Crystal record: V2SiN (P4/mmm)

This crystal was modelled from Nb2CN (P4/mmm; itself made from NbN by substitution) by replacing C by Si, then replacing Nb by V.

We optimised the atoms and lattice with plane-wave PBE in GPAW, keeping the symmetry. For comparison we relaxed it with the machine-learned potential PET-OMat-S and PBEsol (VASP).

Computing times, on virtual CPUs of a shared server
Method | k-points | One run
PBE (GPAW) | 11×11×8 | 2.3 min on 4 CPUs
PBEsol (VASP) | 11×11×8 | not given
TPSS (VASP) | 11×11×8 | not given
PET-OMat-S | n/a | under 1 s on 1 CPU
One run is the wall time to compute the 4-atom cell from scratch, at fixed geometry with those k-points, plus any analysis of its bands, orbitals and charges, which differs between methods.

A machine-learned potential finds that this structure, once disturbed, distorts and gains at least 389 meV per atom. The density of states is a broadened average over interpolated bands, and can be 20% or more from the value at the Fermi level itself. The Fermi velocity is from interpolated bands, which at times puts it 10 to 20% too low. Bulk V2SiN was computed with parallel spins. At its relaxed geometry under PBE, one antiparallel start ends about 30 meV per magnetic atom lower, so the moment, gap and stability given are not the ground state's.

Tetragonal, P4/mmm (No. 123), with a = 3.204 Å, c = 4.623 Å
Si 1d (1/2, 1/2, 1/2)
N 1a (0, 0, 0)
V 1b (0, 0, 1/2), 1c (1/2, 1/2, 0)

Property | PBE | PET-OMat-S | PBEsol
Formation energy (eV/atom) | 0.038 | −0.076 | n/a
Spin moment per atom (μB) | 0.12 | n/a | 0.04
Volume per atom (Å³) | 11.87 | 11.85 | 11.37
Bulk modulus (GPa) | n/a | 184 | n/a
Density of states at E_F (states/eV per atom) | 0.94 | n/a | 0.88
Mean Fermi velocity (10⁵ m/s) | 3.3 | n/a | 3.6

It has no band gap in PBE, and the states at the Fermi level are mainly V d.

At 0 K, PET-OMat-S finds it unstable, with imaginary vibration at the zone centre (down to 293i cm⁻¹). In PBE it is unstable against its elements.